Relaxed structures: FeCo2PdN

In FeCo2PdN, every Pd atom was replaced by Ni or Pt. Each began in the structure of FeCo2PdN, and the atoms and the lattice relaxed within its symmetry.

FeCo2PdN (P4/mmm), spin-polarized, relaxed in rVV10 (VASP):
{"group": "P4/mmm", "cell": {"a": 3.82, "c": 3.904}, "sites": [["Co", "2e", 0, 0.5, 0.5], ["Fe", "1a", 0, 0, 0], ["N", "1b", 0, 0, 0.5], ["Pd", "1c", 0.5, 0.5, 0]]}

FeCo2PdN (P4/mmm), spin-polarized, relaxed in r2SCAN+rVV10 (our DFT code):
{"group": "P4/mmm", "cell": {"a": 3.756, "c": 3.872}, "sites": [["Co", "2e", 0, 0.5, 0.5], ["Fe", "1a", 0, 0, 0], ["N", "1b", 0, 0, 0.5], ["Pd", "1c", 0.5, 0.5, 0]]}

FeCo2PdN (P4/mmm), spin-polarized, relaxed in TM (VASP):
{"group": "P4/mmm", "cell": {"a": 3.752, "c": 3.857}, "sites": [["Co", "2e", 0, 0.5, 0.5], ["Fe", "1a", 0, 0, 0], ["N", "1b", 0, 0, 0.5], ["Pd", "1c", 0.5, 0.5, 0]]}

FeCo2NiN (P4/mmm), spin-polarized, relaxed in PBEsol (our DFT code):
{"group": "P4/mmm", "cell": {"a": 3.657, "c": 3.726}, "sites": [["Co", "2e", 0, 0.5, 0.5], ["Fe", "1a", 0, 0, 0], ["N", "1b", 0, 0, 0.5], ["Ni", "1c", 0.5, 0.5, 0]]}

FeCo2NiN (P4/mmm), spin-polarized, relaxed in rVV10 (VASP):
{"group": "P4/mmm", "cell": {"a": 3.734, "c": 3.82}, "sites": [["Co", "2e", 0, 0.5, 0.5], ["Fe", "1a", 0, 0, 0], ["N", "1b", 0, 0, 0.5], ["Ni", "1c", 0.5, 0.5, 0]]}

FeCo2NiN (P4/mmm), spin-polarized, relaxed in r2SCAN+rVV10 (our DFT code):
{"group": "P4/mmm", "cell": {"a": 3.674, "c": 3.784}, "sites": [["Co", "2e", 0, 0.5, 0.5], ["Fe", "1a", 0, 0, 0], ["N", "1b", 0, 0, 0.5], ["Ni", "1c", 0.5, 0.5, 0]]}

FeCo2NiN (P4/mmm), spin-polarized, relaxed in TM (VASP):
{"group": "P4/mmm", "cell": {"a": 3.671, "c": 3.776}, "sites": [["Co", "2e", 0, 0.5, 0.5], ["Fe", "1a", 0, 0, 0], ["N", "1b", 0, 0, 0.5], ["Ni", "1c", 0.5, 0.5, 0]]}

FeCo2NiN (P4/mmm), spin-polarized, relaxed in HSE06 (our DFT code):
{"group": "P4/mmm", "cell": {"a": 3.739, "c": 3.833}, "sites": [["Co", "2e", 0, 0.5, 0.5], ["Fe", "1a", 0, 0, 0], ["N", "1b", 0, 0, 0.5], ["Ni", "1c", 0.5, 0.5, 0]]}

FeCo2PtN (P4/mmm), spin-polarized, relaxed in rVV10 (VASP):
{"group": "P4/mmm", "cell": {"a": 3.824, "c": 3.914}, "sites": [["Co", "2e", 0, 0.5, 0.5], ["Fe", "1a", 0, 0, 0], ["N", "1b", 0, 0, 0.5], ["Pt", "1c", 0.5, 0.5, 0]]}

FeCo2PtN (P4/mmm), spin-polarized, relaxed in r2SCAN+rVV10 (our DFT code):
{"group": "P4/mmm", "cell": {"a": 3.753, "c": 3.882}, "sites": [["Co", "2e", 0, 0.5, 0.5], ["Fe", "1a", 0, 0, 0], ["N", "1b", 0, 0, 0.5], ["Pt", "1c", 0.5, 0.5, 0]]}

FeCo2PtN (P4/mmm), spin-polarized, relaxed in TM (VASP):
{"group": "P4/mmm", "cell": {"a": 3.751, "c": 3.862}, "sites": [["Co", "2e", 0, 0.5, 0.5], ["Fe", "1a", 0, 0, 0], ["N", "1b", 0, 0, 0.5], ["Pt", "1c", 0.5, 0.5, 0]]}

FeCo2PtN (P4/mmm), spin-polarized, relaxed in HSE06 (our DFT code):
{"group": "P4/mmm", "cell": {"a": 3.823, "c": 3.94}, "sites": [["Co", "2e", 0, 0.5, 0.5], ["Fe", "1a", 0, 0, 0], ["N", "1b", 0, 0, 0.5], ["Pt", "1c", 0.5, 0.5, 0]]}

FeCo2NiN (P4/mmm), held on the lattice of FeCo2PdN, spin-polarized, relaxed in r2SCAN (our DFT code):
{"group": "P4/mmm", "cell": {"a": 3.767, "c": 3.888}, "sites": [["Co", "2e", 0, 0.5, 0.5], ["Fe", "1a", 0, 0, 0], ["N", "1b", 0, 0, 0.5], ["Ni", "1c", 0.5, 0.5, 0]]}

FeCo2NiN (P4/mmm), held on the lattice of FeCo2PdN, spin-polarized, relaxed in PBEsol (our DFT code):
{"group": "P4/mmm", "cell": {"a": 3.737, "c": 3.806}, "sites": [["Co", "2e", 0, 0.5, 0.5], ["Fe", "1a", 0, 0, 0], ["N", "1b", 0, 0, 0.5], ["Ni", "1c", 0.5, 0.5, 0]]}

FeCo2NiN (P4/mmm), held on the lattice of FeCo2PdN, spin-polarized, relaxed in rVV10 (VASP):
{"group": "P4/mmm", "cell": {"a": 3.82, "c": 3.904}, "sites": [["Co", "2e", 0, 0.5, 0.5], ["Fe", "1a", 0, 0, 0], ["N", "1b", 0, 0, 0.5], ["Ni", "1c", 0.5, 0.5, 0]]}

FeCo2NiN (P4/mmm), held on the lattice of FeCo2PdN, spin-polarized, relaxed in r2SCAN+rVV10 (our DFT code):
{"group": "P4/mmm", "cell": {"a": 3.756, "c": 3.872}, "sites": [["Co", "2e", 0, 0.5, 0.5], ["Fe", "1a", 0, 0, 0], ["N", "1b", 0, 0, 0.5], ["Ni", "1c", 0.5, 0.5, 0]]}

FeCo2NiN (P4/mmm), held on the lattice of FeCo2PdN, spin-polarized, relaxed in TM (VASP):
{"group": "P4/mmm", "cell": {"a": 3.752, "c": 3.857}, "sites": [["Co", "2e", 0, 0.5, 0.5], ["Fe", "1a", 0, 0, 0], ["N", "1b", 0, 0, 0.5], ["Ni", "1c", 0.5, 0.5, 0]]}

FeCo2NiN (P4/mmm), held on the lattice of FeCo2PdN, spin-polarized, relaxed in HSE06 (our DFT code):
{"group": "P4/mmm", "cell": {"a": 3.83, "c": 3.922}, "sites": [["Co", "2e", 0, 0.5, 0.5], ["Fe", "1a", 0, 0, 0], ["N", "1b", 0, 0, 0.5], ["Ni", "1c", 0.5, 0.5, 0]]}
